Trigonal Mo4Ir3Ni3 from first principles

This crystal was modelled from Mo4Ru3Ni3 (P3m1; itself made from Ru by substitution) by replacing Ru by Ir.

We optimised the atoms and lattice with plane-wave PBEsol in VASP, keeping the symmetry. For comparison we relaxed it with the machine-learned potential MACE-MPA-0.

Computing times, on virtual CPUs of a shared Intel Xeon server
Method | k-points | One run
PBEsol (VASP) | 14×14×2 | 3.6 min on 12 CPUs
r2SCAN (VASP) | 14×14×2 | 6.7 min on 16 CPUs
MACE-MPA-0 | n/a | under 1 s on 1 CPU
One run is the wall time to compute the 10-atom cell from scratch, at fixed geometry with those k-points, plus any analysis of its bands, orbitals and charges, which differs between methods.

A machine-learned potential finds that this structure, once disturbed, distorts and gains at least 19 meV per atom. The density of states is a broadened average over interpolated bands, and can be 20% or more from the value at the Fermi level itself. The spins were started parallel, and another order may lie lower.

The crystal is trigonal (P3m1). Its primitive cell in JSON:
{"lattice_angstrom": [[2.7022, 0.0, 0.0], [-1.3511, 2.3402, 0.0], [0.0, 0.0, 21.6505]], "species": ["Ni", "Ni", "Ni", "Mo", "Mo", "Mo", "Mo", "Ir", "Ir", "Ir"], "fractional": [[0.6667, 0.3333, 0.243], [0.0, 0.0, 0.7608], [0.0, 0.0, 0.9516], [0.6667, 0.3333, 0.0468], [0.6667, 0.3333, 0.4383], [0.0, 0.0, 0.5523], [0.6667, 0.3333, 0.6662], [0.0, 0.0, 0.1463], [0.0, 0.0, 0.3386], [0.6667, 0.3333, 0.8561]]}

Formation energy (eV/atom): PBEsol gives 0.075, MACE-MPA-0 gives 0.082
Spin moment per atom (μB): PBEsol gives 0.06
Volume per atom (Å³): PBEsol gives 13.69, MACE-MPA-0 gives 14.07
Density of states at E_F (states/eV per atom): PBEsol gives 1.23

It has no band gap in PBEsol, and the states at the Fermi level are mainly Ni d, Mo d and Ir d. r2SCAN in the program VASP disagrees on the spin moment per atom, giving 0.23 μB. MS0 in the program VASP has no result, as it failed a test of convergence.

At 0 K, MACE-MPA-0 finds it unstable, with imaginary vibration at the zone centre (down to 41i cm⁻¹). In PBEsol it is unstable against its elements.